Computed properties of Mn2FeSn (P4/mmm)

Mn2FeSn was built from Mn2FeGe (P4/mmm) by replacing Ge by Sn.

The geometry is from PBEsol (VASP, 500 eV cutoff) under symmetry constraints. Values from the machine-learned potential MACE-MPA-0 and r2SCAN (VASP) follow a separate relaxation.

Computing times, on virtual CPUs of a shared Intel Xeon server
Method | k-points | One run
PBEsol (VASP) | 10×10×10 | not given
r2SCAN (VASP) | 10×10×10 | not given
rMS-RPBEl (VASP) | 10×10×10 | not given
RPA@PBEsol (VASP) | n/a | not given
MACE-MPA-0 | n/a | under 1 s on 1 CPU
PBEsol+DMFT (w2dynamics) | 16×16×16 | 9.3 min on 8 CPUs
One run is the wall time to compute the 4-atom cell from scratch, at fixed geometry with those k-points, plus any analysis of its bands, orbitals and charges, which differs between methods. The RPA's time for a cell covers about twenty starts of its program, on the primitive cell and several k-meshes, which count as one run. DMFT's k-points and times are for primitive cells, which can have fewer atoms, and one run covers its bands and all the iterations of its loop.

The formation energy's elemental references include antiferromagnetic fcc Mn. The anisotropy is the energy with the spins across an axis, as a mean over such directions, less that with them along it. Here that axis is the crystal's main axis of symmetry. It is the spin-orbit part alone, with no dipolar or shape energy, for a perfectly ordered crystal at 0 K, from the magnetic force theorem on a finer k-mesh than the one listed (in the first method, 17×17×17). In tests on 17 metals, PBEsol gave the measured sign for 16, but came within a factor of two for only 10. Bulk Mn2FeSn was computed with parallel spins. At its relaxed geometry under PBEsol, the lower of two antiparallel starts ends about 15 meV per magnetic atom higher, and no other order was tried.

Property | Method and value
Formation energy (eV/atom) | PBEsol gives 0.110, MACE-MPA-0 gives 0.099
Spin moment per atom (μB) | PBEsol gives 1.53, r2SCAN gives 2.49
Volume per atom (Å³) | PBEsol gives 13.26, MACE-MPA-0 gives 14.51
Magnetocrystalline anisotropy (positive for an easy axis), in meV/atom | PBEsol gives 0.040

It has no band gap in PBEsol, and the states at the Fermi level are mainly Mn d and Fe d. Dynamical mean-field theory (PBEsol+DMFT in w2dynamics; U = 6.6 eV and J = 0.82 eV on Fe d; U = 6 eV and J = 0.76 eV on Mn d) describes the paramagnet at 600 K. Such results depend on U and J. The paramagnet is a bad metal, in which d electrons of Mn scatter too strongly to form quasiparticles, so it has no mass enhancement. It has unscreened d moments of up to 2.6 μB.

A sample of this composition has been made, with a cell that fits P63/mmc (Hanggai et al., 2025).

At 0 K, PBEsol finds no imaginary vibration at the zone centre. In PBEsol it is unstable against its elements. The RPA's numerical error is about 5 meV per atom in a crystal with a clear gap and 15 in one without (40 in a magnetic metal), or at times three times that, so it doesn't resolve smaller differences. Its formation energies count from magnetic elements whose own energies can be 0.1 to 0.2 eV per atom off. In RPA@PBEsol (VASP), at the PBEsol geometry and so with some strain energy, this crystal's formation energy from the elements is 0.049 eV/atom.

The crystal is tetragonal (P4/mmm). Its primitive cell in extended XYZ format, in Å:
4
Lattice="3.7715 0 0 0 3.7715 0 0 0 3.7283" pbc="T T T"
Mn 0 1.886 1.864
Mn 1.886 0 1.864
Fe 0 0 0
Sn 1.886 1.886 0